KScZr2O6 (Imm2)

KScZr2O6 was modelled from KScHf2O6 (Imm2; itself made from SrSnO3 by substitution) by replacing Hf by Zr.

Our DFT code relaxed the cell in HSE06, with our DFT code's soft PAW datasets, plane waves to 420 eV, Gaussian smearing of 0.02 eV. A copy was also relaxed with r2SCAN (our DFT code) and the machine-learned potential SevenNet-0.

Computing times, on virtual CPUs of a shared AMD EPYC server
Method | k-points | One run
HSE06 (our DFT code) | 6×6×6 | 70 s on 4 CPUs
HSE06 (VASP) | 3×3×3 | not given
r2SCAN (our DFT code) | 6×6×6 | 65 s on 1 CPU
revTPSS (VASP) | 6×6×6 | not given
r2SCAN-L (VASP) | 6×6×6 | not given
DD-r2SCANH (our DFT code) | 3×3×3 | 59 s on 1 CPU
HSE06+BSE (VASP) | 6×6×6 | not given
SevenNet-0 | n/a | under 1 s on 1 CPU
One run is the wall time to compute the 10-atom cell from scratch, at fixed geometry with those k-points, plus any analysis of its bands, orbitals and charges, which differs between methods. One run of DD-r2SCANH (our DFT code) leaves out the run for its permittivity. Semilocal runs correct the energies, forces and stresses of HSE06 (VASP) for a coarse k-mesh, and a single run's time leaves them out. The time of a method with +BSE in its name includes its semilocal bands and screening, but not the run whose gap it borrows.

{"space_group": "Imm2 (No. 44)", "abc_angstrom": [5.88, 7.895, 5.55], "angles": [90, 90, 90], "sites": [["O", "8e", 0.2155, 0.1837, 0.212], ["O", "2a", 0, 0, 0.6774], ["O", "2b", 0, 0.5, 0.4295], ["K", "2b", 0.5, 0, 0.4895], ["Sc", "2a", 0, 0, 0.0489], ["Zr", "4d", 0, 0.253, 0.5032]]}

K has 5 O at 2.44 to 2.70 Å; Zr has 6 O at 1.99 to 2.22 Å; Sc has 5 O at 2.06 to 2.13 Å.

Property | HSE06 | r2SCAN | SevenNet-0
Band gap (eV) | 5.31 | 4.20 | n/a
Formation energy (eV/atom) | −3.239 | −3.391 | −3.094
Volume per atom (Å³) | 12.88 | 12.96 | 13.38
Harmonic-mean electron mass (m_e) | n/a | 1.542 | n/a
Harmonic-mean hole mass (m_e) | n/a | 1.29 | n/a
Highest TO phonon at Γ (cm⁻¹) | n/a | n/a | 752

In HSE06 the gap is indirect; the valence edge is mainly O p. Excitons were added by the Bethe-Salpeter equation (HSE06+BSE, in VASP), on r2SCAN bands moved rigidly to the gap of HSE06. In tests, such excitons' binding energies lay 10 to 90% above those of published calculations. The ions are held still. In a polar crystal their screening weakens the real binding, at times severalfold if it is well under 1 eV. The equation's k-mesh and limited bands can put its refractive index 5% off, or 10% near the absorption edge. HSE06's gap is often 1 to 3 eV too narrow in a wide-gap crystal, and about 1 eV in a thin film, which puts the excitons too low by as much, and an index up to 15% too high. In HSE06+BSE, the lowest direct exciton's binding energy is 0.67 eV, the lowest bright exciton's energy is 4.85 eV and the mean refractive index at 589 nm is 2.13. The binding energy counts from the smallest direct gap, and that exciton is dark or weak.

At 0 K, PBEsol in our DFT code finds it unstable, with imaginary vibration at the zone centre (down to 63i cm⁻¹).